Triclinic Ag4Sn2S2Te3Se from first principles

This crystal was modelled from Ag2SnSSe2 (Cmc21) by replacing 75% of the Se by Te in an ordered pattern.

Structure relaxed by r2SCAN in our DFT code. Also run on that structure: the hybrid HSE06 (VASP). Relaxed separately: PBEsol (our DFT code).

Computing times, on virtual CPUs of a shared AMD EPYC server
Method | k-points | One run
r2SCAN (our DFT code) | 4×4×4 | 1.8 min on 2 CPUs
PBEsol (our DFT code) | 4×4×4 | 1.9 min on 1 CPU
HSE06 (VASP) | 2×2×2 | not given
HISS (our DFT code) | 3×3×3 | 2.1 min on 2 CPUs
One run is the wall time to compute the 12-atom cell from scratch, at fixed geometry with those k-points, plus any analysis of its bands, orbitals and charges, which differs between methods. Semilocal runs correct the energies, forces and stresses of HISS (our DFT code) for a coarse k-mesh, and a single run's time leaves them out.

Spin-orbit coupling is left out of the properties listed below, though the crystal holds Te. The formation energy's elemental references include the S8 molecule.

The crystal is triclinic (P1). Its primitive cell in fractional coordinates:
a, b, c = 7.591, 7.652, 7.05 Å; α, β, γ = 90.13°, 90.14°, 59.03°
S 0.3554 0.6496 0.1443
S 0.6562 0.35 0.6453
Te 0.338 0.9963 0.6235
Te 0.6573 0.0099 0.1241
Te 0.0076 0.6466 0.6196
Se 0.9821 0.3486 0.1111
Ag 0.3064 0.988 0.0157
Ag 0.6809 0.0266 0.5153
Ag 0.0298 0.6707 0.01
Ag 0.9738 0.3162 0.481
Sn 0.3447 0.6548 0.5075
Sn 0.6679 0.3429 0.0078

At 0 K, r2SCAN finds no imaginary vibration at the zone centre.

Band gap (eV): r2SCAN gives 0.17, HSE06 gives 0.65, PBEsol gives 0.00
Formation energy (eV/atom): r2SCAN gives −0.220, PBEsol gives −0.132
Volume per atom (Å³): r2SCAN gives 29.26, PBEsol gives 28.20
Bulk modulus (GPa): PBEsol gives 49
Shear modulus (GPa): PBEsol gives 13
Debye temperature from elasticity (K): PBEsol gives 164

The hybrid HISS in our DFT code disagrees on the band gap, giving 1.11 eV.